Monoclinic SbB2N3 from first principles

This crystal was modelled from AlB2N3 (C2/m; itself made from BN by substitution) by replacing Al by Sb.

Method
VASP relaxed the cell in rev-vdW-DF2, with PBE PAW potentials (B, N, Sb), a 520 eV cutoff, Gaussian smearing of 0.1 eV. That geometry also served for LAK (VASP).

Computing times, on virtual CPUs of a shared server
Method | k-points | One run
rev-vdW-DF2 (VASP) | 11×11×11 | 3.6 min on 12 CPUs
LAK (VASP) | 11×11×11 | 5.5 min on 16 CPUs
One run is the wall time to compute the 12-atom cell from scratch, at fixed geometry with those k-points, plus any analysis of its bands, orbitals and charges, which differs between methods.

An atom moved by 1.3 Å as the cell relaxed, so its bonds may not be those that it was built with. The cell's proportions changed by 27% as it relaxed. In rev-vdW-DF2, the conduction edge lies off the points of symmetry and was only roughly located, which at times puts the electron mass 10% or more off. In rev-vdW-DF2, the valence edge lies off the points of symmetry and was only roughly located, which at times puts the hole mass 10% or more off.

Properties
Band gap (eV): rev-vdW-DF2 gives 0.65, LAK gives 0.77
Formation energy (eV/atom): rev-vdW-DF2 gives −0.432
Volume per atom (Å³): rev-vdW-DF2 gives 12.45
Harmonic-mean electron mass (m_e): rev-vdW-DF2 gives 0.586
Harmonic-mean hole mass (m_e): rev-vdW-DF2 gives 1.74

In rev-vdW-DF2 the gap is nearly direct; the valence edge is mainly N p and Sb s; the conduction edge is mainly N p and Sb p. Local-orbital LDA in the program SIESTA disagrees on the harmonic-mean hole mass, giving 0.94 m_e.

Structure
data_SbB2N3
_symmetry_space_group_name_H-M 'C2/m'
_symmetry_Int_Tables_number 12
_cell_length_a 14.042
_cell_length_b 2.716
_cell_length_c 9.051
_cell_angle_alpha 90
_cell_angle_beta 120.06
_cell_angle_gamma 90
loop_
_atom_site_label
_atom_site_fract_x
_atom_site_fract_y
_atom_site_fract_z
B1 0.1921 0 0.7132
B2 0.1664 0 0.3192
N1 0.2838 0 0.6806
N2 0.3461 0 0.2638
N3 0.0594 0 0.3054
Sb1 0.4461 0 0.1538

B has 3 N at 1.44 to 1.53 Å; Sb has 3 N at 2.02 to 2.09 Å.